Relaxed structures: YScIn2N4

Films of YScIn2N4 with (11-20) faces were cut to different thicknesses. Each has the bulk's composition, and bare surfaces. The in-plane lattice was held at the bulk's, and all atoms relaxed.

The (11-20) surface of YScIn2N4 (R-3m), 5.0 Å film, relaxed in PBEsol (VASP):
24
Lattice="10.6896 0 0 -1.0378 5.675 0 0 0 16.3308" pbc="T T F"
Y 5.345 0 6.475
In 2.339 1.382 6.542
N 6.41 2.248 6.53
N 3.242 3.427 6.53
In 7.313 4.293 6.542
N 9.259 0.67 6.616
N 0.393 5.005 6.616
Sc -0.519 2.837 6.663
Sc 0 0 8.165
N 4.031 0.642 8.165
In 7.783 1.434 8.165
N 0.712 2.116 8.165
Y 4.826 2.837 8.165
N 8.94 3.559 8.165
In 1.869 4.24 8.165
N 5.621 5.033 8.165
N 9.259 0.67 9.715
Sc -0.519 2.837 9.668
N 0.393 5.005 9.715
In 2.339 1.382 9.789
N 6.41 2.248 9.801
N 3.242 3.427 9.801
In 7.313 4.293 9.789
Y 5.345 0 9.856

The (11-20) surface of YScIn2N4 (R-3m), 6.7 Å film, relaxed in PBEsol (VASP):
32
Lattice="10.6896 0 0 -1.0378 5.675 0 0 0 17.9962" pbc="T T F"
Y 5.345 0 6.436
N 6.357 2.195 6.515
N 3.295 3.479 6.515
N 9.324 0.719 6.63
In 2.338 1.396 6.644
In 7.314 4.279 6.644
N 0.328 4.956 6.63
Sc -0.519 2.837 6.745
N 3.937 0.655 8.033
In 7.79 1.427 7.992
In 1.862 4.248 7.992
N 5.715 5.02 8.033
Sc 0 0 8.06
N 0.837 2.118 8.126
Y 4.826 2.837 8.07
N 8.815 3.557 8.126
Y 5.345 0 9.926
N 9.334 0.719 9.87
Sc -0.519 2.837 9.936
N 0.318 4.955 9.87
In 2.381 1.41 10.004
N 6.234 2.183 9.963
N 3.418 3.492 9.963
In 7.271 4.265 10.004
Sc 0 0 11.251
In 7.833 1.442 11.353
N 0.847 2.119 11.366
N 8.805 3.556 11.366
In 1.819 4.233 11.353
N 3.814 0.642 11.481
N 5.838 5.033 11.481
Y 4.826 2.837 11.561

The (11-20) surface of YScIn2N4 (R-3m), 8.3 Å film, relaxed in PBEsol (VASP):
40
Lattice="10.6896 0 0 -1.0378 5.675 0 0 0 19.6616" pbc="T T F"
Y 5.345 0 6.413
N 6.404 2.21 6.495
N 3.247 3.465 6.495
In 2.317 1.384 6.593
In 7.335 4.291 6.593
N 9.316 0.712 6.652
Sc -0.519 2.837 6.748
N 0.336 4.963 6.652
N 3.961 0.668 8.038
Y 4.826 2.837 8.036
N 5.69 5.007 8.038
Sc 0 0 8.136
In 7.784 1.421 8.086
In 1.868 4.254 8.086
N 0.789 2.106 8.183
N 8.863 3.569 8.183
Y 5.345 0 9.831
N 9.225 0.683 9.831
In 2.348 1.419 9.831
N 6.355 2.174 9.831
Sc -0.519 2.837 9.831
N 3.297 3.501 9.831
In 7.304 4.256 9.831
N 0.427 4.992 9.831
Sc 0 0 11.526
N 0.789 2.106 11.479
N 8.863 3.569 11.479
N 3.961 0.668 11.624
In 7.784 1.421 11.576
Y 4.826 2.837 11.625
In 1.868 4.254 11.576
N 5.69 5.007 11.624
Sc -0.519 2.837 12.914
N 9.316 0.712 13.01
N 0.336 4.963 13.01
In 2.317 1.384 13.069
In 7.335 4.291 13.069
Y 5.345 0 13.249
N 6.404 2.21 13.167
N 3.247 3.465 13.167
